In2GaAs2Bi (Cm)

In2GaAs2Bi was built from In2GaAs2Sb (Cm; itself made from InAs by substitution) by replacing Sb by Bi.

How was it computed?
Structure relaxed by r2SCAN in our DFT code. Relaxed separately: PBEsol (our DFT code).

Computing times, on virtual CPUs of a shared AMD EPYC server
Method | k-points | One run
r2SCAN (our DFT code) | 9×9×7 | 2.9 min on 2 CPUs
PBEsol (our DFT code) | 9×9×7 | 2.8 min on 1 CPU
rSCAN (VASP) | 9×9×7 | not given
HISS (our DFT code) | 5×5×4 | 2.1 min on 2 CPUs
HSE06 (our DFT code) | 9×9×7 | 2.6 min on 12 CPUs
One run is the wall time to compute the 6-atom cell from scratch, at fixed geometry with those k-points, plus any analysis of its bands, orbitals and charges, which differs between methods.

For the thermal conductivity, force constants were fitted to randomly displaced supercells, with k-meshes of their own, for the phonons' Boltzmann equation with three-phonon, four-phonon and isotope scattering. The crystal is perfect, ordered and at its 0 K volume, and conduction and scattering by electrons are left out. With r2SCAN or PBEsol, half of about 90 measured crystals came within a fifth and nine in ten within a factor of 2, not counting the softest and most anharmonic, for which no value is given. Where a gap was too narrow for Born charges, long-range dipole forces are left out, which in tests changed a value by up to about 10%. A random alloy can conduct several times less than an ordered one, and tens of times less if its masses differ widely. A learned potential lacks long-range dipole forces, and is typically 10 to 25% from DFT.

Where are the atoms?
The crystal is monoclinic (Cm). Its primitive cell in POSCAR format:
In2GaAs2Bi
1.0
7.2728 -2.1713 -0.0154
7.2728 2.1713 -0.0154
-2.6566 0 5.5922
Ga As In Bi
1 2 2 1
Direct
0.1547 0.1547 0.4175
0.0089 0.0089 0.021
0.6636 0.6636 0.6398
0.5146 0.5146 0.7791
0.8315 0.8315 0.0495
0.3267 0.3267 0.3431

What does the calculation predict?
Formation energy (eV/atom): r2SCAN gives −0.249, PBEsol gives −0.099
Volume per atom (Å³): r2SCAN gives 29.41, PBEsol gives 29.09
Mean lattice thermal conductivity at 300 K (W/(m K)): r2SCAN gives 6.1, PBEsol gives 4.5
Bulk modulus (GPa): PBEsol gives 50

It has no band gap in r2SCAN. It has none in HSE06 either.

What is known of its stability?
At 0 K, r2SCAN finds no imaginary vibration at the zone centre.